Relaxed structures: Hf2Zr2WC5

In Hf2Zr2WC5, one Hf atom in 6 (site 2 of 2) was replaced by Na, Nb or Mo. All runs used one cell of 30 atoms, in which the atoms and the lattice relaxed.

Hf2Zr2WC5 (R3m), relaxed in r2SCAN:
{"group": "R3m", "cell": {"a": 3.254, "c": 39.908}, "sites": [["C", "3a", 0, 0, 0.0011], ["C", "3a", 0, 0, 0.1957], ["C", "3a", 0, 0, 0.402], ["C", "3a", 0, 0, 0.5984], ["C", "3a", 0, 0, 0.8027], ["Hf", "3a", 0, 0, 0.1018], ["Hf", "3a", 0, 0, 0.7012], ["W", "3a", 0, 0, 0.4996], ["Zr", "3a", 0, 0, 0.2998], ["Zr", "3a", 0, 0, 0.8977]]}

Hf2Zr2WC5 (R3m), relaxed in PBEsol:
{"group": "R3m", "cell": {"a": 3.23, "c": 39.625}, "sites": [["C", "3a", 0, 0, 0.1972], ["C", "3a", 0, 0, 0.4015], ["C", "3a", 0, 0, 0.598], ["C", "3a", 0, 0, 0.8042], ["C", "3a", 0, 0, 0.9989], ["Hf", "3a", 0, 0, 0.2988], ["Hf", "3a", 0, 0, 0.8981], ["W", "3a", 0, 0, 0.5004], ["Zr", "3a", 0, 0, 0.1023], ["Zr", "3a", 0, 0, 0.7002]]}

Hf2Zr2WC5 (started in R3m), relaxed in HSE06:
{"group": "Cm", "cell": {"a": 5.618, "b": 3.244, "c": 13.395, "beta": 98.03}, "sites": [["C", "2a", 0.0008, 0, 0.0023], ["C", "2a", 0.0983, 0.5, 0.795], ["C", "2a", 0.196, 0, 0.5878], ["C", "2a", 0.3029, 0.5, 0.4089], ["C", "2a", 0.402, 0, 0.2059], ["Hf", "2a", 0.1019, 0, 0.3058], ["Hf", "2a", 0.201, 0.5, 0.1031], ["W", "2a", 0.4997, 0, 0.4992], ["Zr", "2a", 0.2997, 0, 0.8989], ["Zr", "2a", 0.3977, 0.5, 0.693]]}

Na substituting for Hf (site 2 of 2) in Hf2Zr2WC5 (R3m), 1 in 6, relaxed in r2SCAN:
30
Lattice="0.0001 5.6503 0.0002 4.8934 2.8252 0.0004 -1.6319 -0.9422 -13.3433" pbc="T T T"
Hf -0.001 0 -11.969
Hf 1.631 2.825 -11.969
Na 3.262 5.65 -11.962
C 1.548 0.989 -10.524
C 3.262 3.671 -10.524
C 0.081 3.814 -10.523
Hf -0.019 1.895 -9.302
Hf 1.65 4.719 -9.306
Hf 3.263 7.512 -9.302
C 0 0.001 -7.879
C 1.632 2.825 -7.879
C 3.26 5.649 -7.894
W -0.002 3.766 -6.683
W 3.257 3.774 -6.695
W 1.634 6.584 -6.695
C -0.004 1.889 -5.497
C 1.632 4.709 -5.495
C 3.265 7.527 -5.497
Zr 0 0.009 -4.085
Zr 1.639 2.82 -4.084
Zr 3.254 5.645 -4.072
C 1.631 0.941 -2.766
C 3.262 3.767 -2.766
C -0.001 3.766 -2.74
Zr 0 1.902 -1.31
Zr 1.614 4.699 -1.309
Zr 3.279 7.525 -1.31
C 0 0.116 -0.03
C 1.732 2.767 -0.03
C 3.162 5.592 -0.029

Na substituting for Hf (site 2 of 2) in Hf2Zr2WC5 (R3m), 1 in 6, relaxed in PBEsol:
30
Lattice="0.0001 5.6101 0.0003 4.8587 2.8052 0.0006 -1.6207 -0.9357 -13.2327" pbc="T T T"
Hf -0.001 0 -11.865
Hf 1.619 2.804 -11.865
Na 3.238 5.61 -11.862
C 1.541 0.979 -10.444
C 3.238 3.65 -10.444
C 0.076 3.784 -10.443
Hf -0.02 1.881 -9.212
Hf 1.638 4.686 -9.213
Hf 3.239 7.458 -9.212
C 0 0 -7.817
C 1.62 2.805 -7.816
C 3.237 5.609 -7.829
W -0.004 3.738 -6.629
W 3.237 3.746 -6.638
W 1.624 6.54 -6.638
C -0.004 1.874 -5.449
C 1.621 4.676 -5.448
C 3.241 7.475 -5.448
Zr 0 0.009 -4.059
Zr 1.627 2.8 -4.058
Zr 3.231 5.605 -4.046
C 1.62 0.935 -2.735
C -0.001 3.74 -2.711
C 3.239 3.74 -2.735
Zr 0 1.887 -1.312
Zr 1.604 4.666 -1.31
Zr 3.254 7.472 -1.311
C 0 0.109 -0.027
C 1.714 2.751 -0.027
C 3.145 5.556 -0.027

Na substituting for Hf (site 2 of 2) in Hf2Zr2WC5 (R3m), 1 in 6, relaxed in HSE06:
30
Lattice="-0.0003 5.631 0.0001 4.8762 2.8153 0.0003 -1.6259 -0.9387 -13.3174" pbc="T T T"
Hf 0 0.001 -11.953
Hf 1.626 2.815 -11.953
Na 3.251 5.631 -11.946
C 1.544 0.985 -10.504
C 3.251 3.66 -10.504
C 0.08 3.8 -10.502
Hf -0.017 1.889 -9.284
Hf 1.645 4.704 -9.293
Hf 3.252 7.487 -9.284
C 1.627 2.817 -7.851
C 0.002 5.631 -7.851
C 3.247 5.629 -7.867
W -0.001 3.754 -6.663
W 3.238 3.768 -6.674
W 1.631 6.551 -6.674
C -0.005 1.882 -5.48
C 1.627 4.693 -5.474
C 3.252 7.501 -5.479
Zr 0 0.009 -4.072
Zr 1.633 2.811 -4.072
Zr 3.242 5.626 -4.057
C 1.625 0.938 -2.767
C 3.25 3.754 -2.767
C -0.001 3.754 -2.741
Zr 0 1.896 -1.31
Zr 1.608 4.683 -1.309
Zr 3.267 7.498 -1.31
C 0 0.115 -0.045
C 1.725 2.758 -0.045
C 3.152 5.574 -0.045

Nb substituting for Hf (site 2 of 2) in Hf2Zr2WC5 (R3m), 1 in 6, relaxed in r2SCAN:
30
Lattice="0.0003 5.626 0.0002 4.8727 2.8133 0.0005 -1.6252 -0.9383 -13.279" pbc="T T T"
C -0.026 1.889 -13.204
C 1.647 4.702 -13.215
C 3.248 7.472 -13.204
Hf -0.002 0 -11.9
Hf 1.624 2.811 -11.9
Nb 3.252 5.628 -11.918
C -0.015 3.742 -10.572
C 3.248 3.767 -10.571
C 1.638 6.555 -10.571
Hf -0.01 1.88 -9.226
Hf 1.632 4.693 -9.229
Hf 3.247 7.491 -9.226
C -0.001 -0.001 -7.901
C 1.623 2.812 -7.901
C 3.248 5.626 -7.835
W 1.486 1.017 -6.673
W 3.248 3.591 -6.673
W 0.137 3.83 -6.673
C 0.017 1.864 -5.47
C 3.247 1.896 -5.469
C 1.608 4.679 -5.469
Zr 3.249 5.626 -4.155
Zr 1.624 2.814 -4.026
Zr 0.001 5.625 -4.026
C 1.616 0.943 -2.709
C 3.249 3.741 -2.709
C 0.009 3.756 -2.704
Zr -0.003 1.876 -1.321
Zr 1.629 4.691 -1.321
Zr 3.248 7.499 -1.321

Nb substituting for Hf (site 2 of 2) in Hf2Zr2WC5 (R3m), 1 in 6, relaxed in PBEsol:
30
Lattice="0 5.5827 0 4.8349 2.7914 0 -1.6117 -0.9305 -13.1795" pbc="T T T"
C -0.023 1.875 -13.111
C 1.634 4.665 -13.118
C 3.224 7.417 -13.111
Hf -0.001 0.001 -11.815
Hf 1.612 2.79 -11.815
Nb 3.226 5.584 -11.824
C -0.015 3.713 -10.494
C 3.223 3.74 -10.494
C 1.627 6.504 -10.494
Hf -0.002 1.862 -9.159
Hf 1.614 4.654 -9.16
Hf 3.223 7.441 -9.159
C -0.001 0.001 -7.834
C 1.612 2.79 -7.834
C 3.224 5.583 -7.763
W 1.512 0.988 -6.621
W 3.223 3.607 -6.621
W 0.096 3.777 -6.618
C 0.006 1.857 -5.431
C 3.223 1.868 -5.431
C 1.605 4.649 -5.432
Zr 3.224 5.583 -4.093
Zr 1.611 2.792 -4.013
Zr 0 5.582 -4.013
C 1.606 0.934 -2.689
C 0.005 3.725 -2.683
C 3.223 3.715 -2.689
Zr -0.001 1.86 -1.314
Zr 3.222 1.86 -1.314
Zr 1.615 4.654 -1.314

Nb substituting for Hf (site 2 of 2) in Hf2Zr2WC5 (R3m), 1 in 6, relaxed in HSE06:
30
Lattice="0.0002 5.6072 0.0002 4.8563 2.8038 0.0004 -1.6196 -0.9351 -13.2366" pbc="T T T"
C -0.031 1.886 -13.171
C 1.647 4.689 -13.182
C 3.237 7.441 -13.17
Hf -0.003 0.001 -11.866
Hf 1.618 2.801 -11.866
Nb 3.241 5.609 -11.884
C -0.02 3.726 -10.544
C 3.237 3.76 -10.544
C 1.638 6.53 -10.544
Hf -0.01 1.873 -9.192
Hf 1.627 4.677 -9.194
Hf 3.236 7.466 -9.191
C -0.001 -0.001 -7.873
C 1.618 2.803 -7.873
C 3.237 5.607 -7.792
W 1.473 1.019 -6.648
W 3.238 3.569 -6.648
W 0.146 3.823 -6.648
C 0.02 1.856 -5.442
C 3.236 1.893 -5.442
C 1.599 4.661 -5.443
Zr 3.238 5.607 -4.148
Zr 1.618 2.804 -4.011
Zr 0 5.606 -4.011
C 1.609 0.94 -2.701
C 0.009 3.743 -2.697
C 3.237 3.727 -2.701
Zr -0.003 1.87 -1.322
Zr 1.624 4.676 -1.322
Zr 3.237 7.474 -1.322

Mo substituting for Hf (site 2 of 2) in Hf2Zr2WC5 (R3m), 1 in 6, relaxed in r2SCAN:
30
Lattice="0.0006 5.6075 0 4.8571 2.8043 0.0001 -1.6192 -0.9349 -13.2552" pbc="T T T"
C -0.04 1.891 -13.172
C 1.661 4.697 -13.163
C 3.238 7.431 -13.172
Mo 3.232 5.604 -11.961
Hf -0.001 0 -11.864
Hf 1.618 2.803 -11.864
C -0.011 3.732 -10.561
C 3.238 3.752 -10.563
C 1.631 6.535 -10.563
Hf -0.003 1.872 -9.227
Hf 1.624 4.676 -9.226
Hf 3.239 7.473 -9.227
C 3.238 5.608 -7.922
C 0 0 -7.844
C 1.619 2.804 -7.844
W -0.084 3.69 -6.661
W 3.24 3.839 -6.66
W 1.707 6.494 -6.66
C -0.014 1.877 -5.462
C 1.637 4.683 -5.461
C 3.238 7.461 -5.462
Zr 1.617 2.805 -4.082
Zr 0.001 5.605 -4.082
Zr 3.242 5.61 -4.002
C -0.001 3.737 -2.692
C 3.238 3.741 -2.697
C 1.621 6.541 -2.697
Zr 0.002 1.861 -1.306
Zr 3.232 1.875 -1.306
Zr 1.621 4.674 -1.305

Mo substituting for Hf (site 2 of 2) in Hf2Zr2WC5 (R3m), 1 in 6, relaxed in PBEsol:
30
Lattice="0.0002 5.5668 -0.0002 4.8213 2.7836 -0.0003 -1.6064 -0.9275 -13.1528" pbc="T T T"
C -0.035 1.877 -13.072
C 1.645 4.661 -13.068
C 3.215 7.382 -13.073
Hf 0 0 -11.781
Hf 1.608 2.783 -11.781
Mo 3.212 5.565 -11.839
C -0.018 3.701 -10.487
C 3.215 3.734 -10.488
C 1.627 6.484 -10.488
Hf 0.001 1.856 -9.156
Hf 3.215 1.856 -9.156
Hf 1.61 4.64 -9.158
C 0.001 0.001 -7.785
C 1.608 2.784 -7.785
C 3.215 5.567 -7.842
W -0.048 3.684 -6.608
W 3.212 3.771 -6.606
W 1.658 6.463 -6.606
C -0.004 1.856 -5.422
C 1.615 4.643 -5.42
C 3.213 7.418 -5.423
Zr 1.605 2.785 -4.04
Zr 0 5.564 -4.04
Zr 3.217 5.568 -4
C -0.001 3.711 -2.668
C 3.214 3.713 -2.676
C 1.608 6.494 -2.676
Zr 0.001 1.85 -1.296
Zr 3.209 1.859 -1.296
Zr 1.611 4.641 -1.295

Mo substituting for Hf (site 2 of 2) in Hf2Zr2WC5 (R3m), 1 in 6, relaxed in HSE06:
30
Lattice="0.0005 5.5875 0 4.8397 2.7942 0 -1.6132 -0.9314 -13.2174" pbc="T T T"
C -0.051 1.891 -13.141
C 1.668 4.688 -13.13
C 3.226 7.392 -13.141
Mo 3.218 5.583 -11.951
Hf -0.001 0 -11.83
Hf 1.612 2.793 -11.83
C -0.016 3.716 -10.538
C 3.226 3.745 -10.54
C 1.63 6.509 -10.54
Hf -0.005 1.867 -9.198
Hf 1.621 4.66 -9.193
Hf 3.228 7.444 -9.198
C 3.228 5.588 -7.908
C 0 0.001 -7.808
C 1.614 2.794 -7.808
W -0.107 3.663 -6.638
W 3.233 3.845 -6.638
W 1.721 6.465 -6.638
C -0.019 1.873 -5.434
C 1.636 4.669 -5.437
C 3.226 7.429 -5.434
Zr 1.611 2.796 -4.076
Zr 0.001 5.585 -4.076
Zr 3.231 5.59 -3.975
C -0.002 3.724 -2.687
C 3.226 3.728 -2.689
C 1.615 6.517 -2.689
Zr 0.002 1.852 -1.308
Zr 3.219 1.87 -1.308
Zr 1.615 4.657 -1.307
